Crystal record: LaScGeN2O2 (P3m1)

This crystal was modelled from LaYCN2O2 (P3m1) by replacing C by Ge, then replacing Y by Sc.

Method
r2SCAN: meta-GGA DFT (VASP), gave the structure
HSE06: hybrid DFT (VASP), relaxed for itself
PBEsol: plane-wave DFT (VASP), relaxed for itself

Computing times, on virtual CPUs of a shared Intel Xeon server
Method | k-points | One run
r2SCAN (VASP) | 7×7×3 | not given
PBEsol (VASP) | 7×7×3 | not given
rSCAN (GPAW) | 7×7×3 | 8.1 min on 2 CPUs
MS-PBEl (VASP) | 7×7×3 | not given
DD-RSH-CAM (VASP) | 4×4×2 | not given
HSE06 (VASP) | 4×4×2 | not given
RPA@r2SCAN (VASP) | n/a | not given
One run is the wall time to compute the 7-atom cell from scratch, at fixed geometry with those k-points, plus any analysis of its bands, orbitals and charges, which differs between methods. One run of DD-RSH-CAM (VASP) leaves out the run for its permittivity. Semilocal runs correct the energies, forces and stresses of HSE06 (VASP) for a coarse k-mesh, and a single run's time leaves them out. The RPA's time for a cell covers about twenty starts of its program, on the primitive cell and several k-meshes, which count as one run.

A machine-learned potential finds that this structure, once disturbed, distorts and gains at least 122 meV per atom. The HSE06 k-mesh is coarse, which can put its gap about 0.05 eV off.

Properties
Band gap (eV): r2SCAN gives 1.85, HSE06 gives 2.63, PBEsol gives 1.41
Formation energy (eV/atom): r2SCAN gives −1.841, HSE06 gives −1.708, PBEsol gives −1.714
Volume per atom (Å³): r2SCAN gives 15.81, HSE06 gives 15.76, PBEsol gives 15.45
Harmonic-mean electron mass (m_e): r2SCAN gives 0.646, HSE06 gives 0.623, PBEsol gives 0.564
Highest TO phonon at Γ (cm⁻¹): PBEsol gives 972

In r2SCAN the gap is indirect; the valence edge is mainly O p and N p.

Stability
At 0 K, r2SCAN finds it unstable against strain. The RPA's numerical error is about 5 meV per atom in a crystal with a clear gap and 15 in one without, or at times three times that, so it doesn't resolve smaller differences. In RPA@r2SCAN (VASP), at the r2SCAN geometry, this crystal's formation energy from the elements is −1.734 eV/atom.

Structure
data_LaScGeN2O2
_symmetry_space_group_name_H-M 'P3m1'
_symmetry_Int_Tables_number 156
_cell_length_a 3.765
_cell_length_b 3.765
_cell_length_c 9.016
_cell_angle_alpha 90
_cell_angle_beta 90
_cell_angle_gamma 120
loop_
_atom_site_label
_atom_site_fract_x
_atom_site_fract_y
_atom_site_fract_z
Ge1 0 0 0.6679
N1 0 0 0.4813
N2 0 0 0.8553
O1 0.3333 0.6667 0.2916
O2 0.6667 0.3333 0.1106
Sc1 0.6667 0.3333 0.3405
La1 0.3333 0.6667 0.0208

La has 3 N at 2.64 and 4 O at 2.32 to 2.44 Å; Sc has 3 N at 2.52 and 4 O at 2.07 to 2.22 Å.